Computed properties of BaHgFeAs2 (F222)

BaHgFeAs2 was modelled from BaAgFeAs2 (I-4m2; itself made from BaFe2As2 by substitution) by replacing Ag by Hg.

We optimised the atoms and lattice with plane-wave PBE in VASP, keeping the symmetry. We then ran r2SCAN (VASP) on the result. For comparison we relaxed it with the machine-learned potential PET-OMat-S.

Computing times, on virtual CPUs of a shared server
Method | k-points | One run
PBE (VASP) | 6×6×6 | 3.7 min on 12 CPUs
r2SCAN (VASP) | 6×6×6 | 4.3 min on 16 CPUs
PET-OMat-S | n/a | under 1 s on 1 CPU
One run is the wall time to compute the 10-atom cell from scratch, at fixed geometry with those k-points, plus any analysis of its bands, orbitals and charges, which differs between methods.

To within 0.02 Å, the relaxed crystal has the higher symmetry I-4m2. In a test of crystals so near a higher symmetry, about one in twenty had stopped over 1 meV per atom short of its minimum. The density of states is a broadened average over interpolated bands, and can be 20% or more from the value at the Fermi level itself. The orbitals' densities at the program's own Fermi level add up to more than the PBE density of states. Two such values in three are over 10% too low, and some by half. Bulk BaHgFeAs2 was computed with one antiparallel order, which can lower its symmetry. At its relaxed geometry under PBE, the parallel order ends about 100 meV per magnetic atom higher, and no other order was tried.

The crystal is orthorhombic (F222). Its 10-atom cell in POSCAR format:
BaHgFeAs2
1.0
4.2771 4.2771 0
-4.2834 4.2834 0
-2.1417 2.1417 6.6512
Fe As Hg Ba
2 4 2 2
Direct
0.25 0 0.5
0.75 0.5 0.5
0.5 0.1307 0.7386
0.5 0.8693 0.2614
0 0.6307 0.7386
0 0.3693 0.2614
0.75 0 0.5
0.25 0.5 0.5
0 0 0
0.5 0.5 0

Property | Method and value
Formation energy (eV/atom) | PBE gives −0.288, PET-OMat-S gives −0.270
Volume per atom (Å³) | PBE gives 24.37, PET-OMat-S gives 24.64
Bulk modulus (GPa) | PET-OMat-S gives 47
Density of states within 0.4 eV of E_F (states/eV per atom) | PBE gives 0.72, r2SCAN gives 0.47

It has no band gap in PBE, and the states at the Fermi level are mainly Fe d.

At 0 K, PET-OMat-S finds no imaginary vibration in a supercell of 80 atoms.